Relaxed structures: CsKIn2Pb2

Shear strain was applied to CsKIn2Pb2 between [100] and [001]. The strain is the decrease of the right angle between them, in hundredths of a radian. Only the atoms relaxed in the strained cells.

CsKIn2Pb2 (P4mm), relaxed in SOGGA (VASP):
{"group": "P4mm", "cell": {"a": 4.9, "c": 9.085}, "sites": [["Cs", "1a", 0, 0, 0.9987], ["In", "2c", 0, 0.5, 0.6498], ["K", "1b", 0.5, 0.5, 0.3373], ["Pb", "1a", 0, 0, 0.4419], ["Pb", "1b", 0.5, 0.5, 0.8541]]}

CsKIn2Pb2 (P4mm), relaxed in r2SCAN+rVV10 (our DFT code):
{"group": "P4mm", "cell": {"a": 4.931, "c": 9.107}, "sites": [["Cs", "1a", 0, 0, 0.0031], ["In", "2c", 0, 0.5, 0.6492], ["K", "1b", 0.5, 0.5, 0.3356], ["Pb", "1a", 0, 0, 0.4413], ["Pb", "1b", 0.5, 0.5, 0.8531]]}

CsKIn2Pb2 (P4mm), +1.12% shear strain between [100] and [001], relaxed in r2SCAN (our DFT code):
{"group": "Pm", "cell": {"a": 4.979, "b": 4.979, "c": 9.309, "beta": 90.64}, "sites": [["Cs", "1a", 0.9952, 0, 0.9994], ["In", "1a", 0.4995, 0, 0.352], ["In", "1b", 0.0008, 0.5, 0.352], ["K", "1b", 0.5039, 0.5, 0.6557], ["Pb", "1a", 0.0028, 0, 0.5562], ["Pb", "1b", 0.4978, 0.5, 0.1531]]}

CsKIn2Pb2 (P4mm), +1.12% shear strain between [100] and [001], relaxed in PBEsol (our DFT code):
{"group": "Pm", "cell": {"a": 4.926, "b": 4.926, "c": 9.12, "beta": 90.64}, "sites": [["Cs", "1a", 0.9952, 0, 0.0009], ["In", "1a", 0.4995, 0, 0.3505], ["In", "1b", 0.0008, 0.5, 0.3505], ["K", "1b", 0.5039, 0.5, 0.6618], ["Pb", "1a", 0.0029, 0, 0.5582], ["Pb", "1b", 0.4976, 0.5, 0.1466]]}

CsKIn2Pb2 (P4mm), +1.12% shear strain between [100] and [001], relaxed in SOGGA (VASP):
{"group": "Pm", "cell": {"a": 4.9, "b": 4.9, "c": 9.086, "beta": 90.64}, "sites": [["Cs", "1a", 0.9953, 0, 0.0013], ["In", "1a", 0.4994, 0, 0.3502], ["In", "1b", 0.0008, 0.5, 0.3502], ["K", "1b", 0.504, 0.5, 0.6627], ["Pb", "1a", 0.0029, 0, 0.5581], ["Pb", "1b", 0.4976, 0.5, 0.1459]]}

CsKIn2Pb2 (P4mm), +1.12% shear strain between [100] and [001], relaxed in r2SCAN+rVV10 (our DFT code):
{"group": "Pm", "cell": {"a": 4.931, "b": 4.931, "c": 9.107, "beta": 90.64}, "sites": [["Cs", "1a", 0.9953, 0, 0.9969], ["In", "1a", 0.4993, 0, 0.3508], ["In", "1b", 0.0011, 0.5, 0.3508], ["K", "1b", 0.5037, 0.5, 0.6643], ["Pb", "1a", 0.0025, 0, 0.5587], ["Pb", "1b", 0.4981, 0.5, 0.1469]]}

CsKIn2Pb2 (P4mm), +1.12% shear strain between [100] and [001], relaxed in HSE06 (our DFT code):
{"group": "Pm", "cell": {"a": 4.983, "b": 4.983, "c": 9.414, "beta": 90.64}, "sites": [["Cs", "1a", 0.9963, 0, 0.9999], ["In", "1a", 0.4988, 0, 0.3518], ["In", "1b", 0.0015, 0.5, 0.3519], ["K", "1b", 0.503, 0.5, 0.6558], ["Pb", "1a", 0.0014, 0, 0.5541], ["Pb", "1b", 0.499, 0.5, 0.155]]}

CsKIn2Pb2 (P4mm), +2.25% shear strain between [100] and [001], relaxed in r2SCAN (our DFT code):
{"group": "Pm", "cell": {"a": 4.98, "b": 4.979, "c": 9.309, "beta": 91.29}, "sites": [["Cs", "1a", 0.9906, 0, 0.9994], ["In", "1a", 0.4986, 0, 0.352], ["In", "1b", 0.0019, 0.5, 0.352], ["K", "1b", 0.5077, 0.5, 0.6557], ["Pb", "1a", 0.0053, 0, 0.5563], ["Pb", "1b", 0.4959, 0.5, 0.1531]]}

CsKIn2Pb2 (P4mm), +2.25% shear strain between [100] and [001], relaxed in PBEsol (our DFT code):
{"group": "Pm", "cell": {"a": 4.926, "b": 4.926, "c": 9.12, "beta": 91.29}, "sites": [["Cs", "1a", 0.9903, 0, 0.0009], ["In", "1a", 0.499, 0, 0.3505], ["In", "1b", 0.0016, 0.5, 0.3505], ["K", "1b", 0.508, 0.5, 0.6617], ["Pb", "1a", 0.0061, 0, 0.5582], ["Pb", "1b", 0.495, 0.5, 0.1466]]}

CsKIn2Pb2 (P4mm), +2.25% shear strain between [100] and [001], relaxed in SOGGA (VASP):
{"group": "Pm", "cell": {"a": 4.9, "b": 4.9, "c": 9.086, "beta": 91.29}, "sites": [["Cs", "1a", 0.9899, 0, 0.0013], ["In", "1a", 0.4993, 0, 0.3502], ["In", "1b", 0.0013, 0.5, 0.3502], ["K", "1b", 0.5084, 0.5, 0.6626], ["Pb", "1a", 0.0065, 0, 0.5582], ["Pb", "1b", 0.4946, 0.5, 0.1459]]}

CsKIn2Pb2 (P4mm), +2.25% shear strain between [100] and [001], relaxed in r2SCAN+rVV10 (our DFT code):
{"group": "Pm", "cell": {"a": 4.931, "b": 4.931, "c": 9.108, "beta": 91.29}, "sites": [["Cs", "1a", 0.9903, 0, 0.9968], ["In", "1a", 0.4987, 0, 0.3509], ["In", "1b", 0.002, 0.5, 0.3509], ["K", "1b", 0.5076, 0.5, 0.6643], ["Pb", "1a", 0.0055, 0, 0.5588], ["Pb", "1b", 0.4958, 0.5, 0.1469]]}

CsKIn2Pb2 (P4mm), +2.25% shear strain between [100] and [001], relaxed in HSE06 (our DFT code):
{"group": "Pm", "cell": {"a": 4.984, "b": 4.983, "c": 9.415, "beta": 91.29}, "sites": [["Cs", "1a", 0.9931, 0, 0.9998], ["In", "1a", 0.4973, 0, 0.3518], ["In", "1b", 0.0033, 0.5, 0.352], ["K", "1b", 0.5055, 0.5, 0.6558], ["Pb", "1a", 0.0021, 0, 0.5542], ["Pb", "1b", 0.4988, 0.5, 0.155]]}

CsKIn2Pb2 (P4mm), +3.38% shear strain between [100] and [001], relaxed in r2SCAN (our DFT code):
{"group": "Pm", "cell": {"a": 4.98, "b": 4.979, "c": 9.31, "beta": 91.94}, "sites": [["Cs", "1a", 0.9858, 0, 0.9993], ["In", "1a", 0.4981, 0, 0.352], ["In", "1b", 0.0026, 0.5, 0.3521], ["K", "1b", 0.5118, 0.5, 0.6557], ["Pb", "1a", 0.0083, 0, 0.5564], ["Pb", "1b", 0.4935, 0.5, 0.153]]}

CsKIn2Pb2 (P4mm), +3.38% shear strain between [100] and [001], relaxed in PBEsol (our DFT code):
{"group": "Pm", "cell": {"a": 4.927, "b": 4.926, "c": 9.121, "beta": 91.94}, "sites": [["Cs", "1a", 0.9854, 0, 0.0008], ["In", "1a", 0.4986, 0, 0.3506], ["In", "1b", 0.0023, 0.5, 0.3506], ["K", "1b", 0.512, 0.5, 0.6616], ["Pb", "1a", 0.0092, 0, 0.5584], ["Pb", "1b", 0.4925, 0.5, 0.1466]]}

CsKIn2Pb2 (P4mm), +3.38% shear strain between [100] and [001], relaxed in SOGGA (VASP):
{"group": "Pm", "cell": {"a": 4.901, "b": 4.9, "c": 9.087, "beta": 91.94}, "sites": [["Cs", "1a", 0.9846, 0, 0.0012], ["In", "1a", 0.499, 0, 0.3503], ["In", "1b", 0.0019, 0.5, 0.3503], ["K", "1b", 0.5127, 0.5, 0.6625], ["Pb", "1a", 0.01, 0, 0.5583], ["Pb", "1b", 0.4917, 0.5, 0.1459]]}

CsKIn2Pb2 (P4mm), +3.38% shear strain between [100] and [001], relaxed in r2SCAN+rVV10 (our DFT code):
{"group": "Pm", "cell": {"a": 4.932, "b": 4.931, "c": 9.109, "beta": 91.94}, "sites": [["Cs", "1a", 0.9854, 0, 0.9967], ["In", "1a", 0.4981, 0, 0.3509], ["In", "1b", 0.0029, 0.5, 0.3509], ["K", "1b", 0.5116, 0.5, 0.6643], ["Pb", "1a", 0.0083, 0, 0.5589], ["Pb", "1b", 0.4937, 0.5, 0.1469]]}

CsKIn2Pb2 (P4mm), +3.38% shear strain between [100] and [001], relaxed in HSE06 (our DFT code):
{"group": "Pm", "cell": {"a": 4.984, "b": 4.983, "c": 9.415, "beta": 91.94}, "sites": [["Cs", "1a", 0.9886, 0, 0.9998], ["In", "1a", 0.4966, 0, 0.3518], ["In", "1b", 0.0042, 0.5, 0.352], ["K", "1b", 0.5092, 0.5, 0.6557], ["Pb", "1a", 0.0045, 0, 0.5542], ["Pb", "1b", 0.4968, 0.5, 0.155]]}
